Relaxed structures: GaN

Hydrostatic pressure was applied to GaN. The atoms and the lattice relaxed at each pressure.

GaN (P63mc), relaxed in PBEsol+D3(BJ) (GPAW):
{"group": "P6_3mc", "cell": {"a": 3.211, "c": 5.221}, "sites": [["Ga", "2b", "1/3", "2/3", 0.999], ["N", "2b", "1/3", "2/3", 0.376]]}

GaN (P63mc), at 4 GPa, relaxed in PBEsol (VASP):
{"group": "P6_3mc", "cell": {"a": 3.16, "c": 5.149}, "sites": [["Ga", "2b", "1/3", "2/3", 0.9992], ["N", "2b", "1/3", "2/3", 0.3758]]}

GaN (P63mc), at 4 GPa, relaxed in PBEsol+D3(BJ) (GPAW):
{"group": "P6_3mc", "cell": {"a": 3.192, "c": 5.189}, "sites": [["Ga", "2b", "1/3", "2/3", 0.999], ["N", "2b", "1/3", "2/3", 0.376]]}

GaN (P63mc), at 4 GPa, relaxed in LDA (CP2K):
{"group": "P6_3mc", "cell": {"a": 3.147, "c": 5.135}, "sites": [["Ga", "2b", "1/3", "2/3", 0.9995], ["N", "2b", "1/3", "2/3", 0.3755]]}

GaN (P63mc), at 8 GPa, relaxed in PBEsol (VASP):
{"group": "P6_3mc", "cell": {"a": 3.14, "c": 5.117}, "sites": [["Ga", "2b", "1/3", "2/3", 0.9993], ["N", "2b", "1/3", "2/3", 0.3757]]}

GaN (P63mc), at 8 GPa, relaxed in PBEsol+D3(BJ) (GPAW):
{"group": "P6_3mc", "cell": {"a": 3.174, "c": 5.159}, "sites": [["Ga", "2b", "1/3", "2/3", 0.999], ["N", "2b", "1/3", "2/3", 0.376]]}

GaN (P63mc), at 8 GPa, relaxed in LDA (CP2K):
{"group": "P6_3mc", "cell": {"a": 3.128, "c": 5.105}, "sites": [["Ga", "2b", "1/3", "2/3", 0.9995], ["N", "2b", "1/3", "2/3", 0.3755]]}

GaN (P63mc), at 12 GPa, relaxed in PBEsol (VASP):
{"group": "P6_3mc", "cell": {"a": 3.122, "c": 5.089}, "sites": [["Ga", "2b", "1/3", "2/3", 0.9993], ["N", "2b", "1/3", "2/3", 0.3757]]}

GaN (P63mc), at 12 GPa, relaxed in PBEsol+D3(BJ) (GPAW):
{"group": "P6_3mc", "cell": {"a": 3.157, "c": 5.132}, "sites": [["Ga", "2b", "1/3", "2/3", 0.999], ["N", "2b", "1/3", "2/3", 0.376]]}

GaN (P63mc), at 12 GPa, relaxed in LDA (CP2K):
{"group": "P6_3mc", "cell": {"a": 3.11, "c": 5.078}, "sites": [["Ga", "2b", "1/3", "2/3", 0.9996], ["N", "2b", "1/3", "2/3", 0.3754]]}
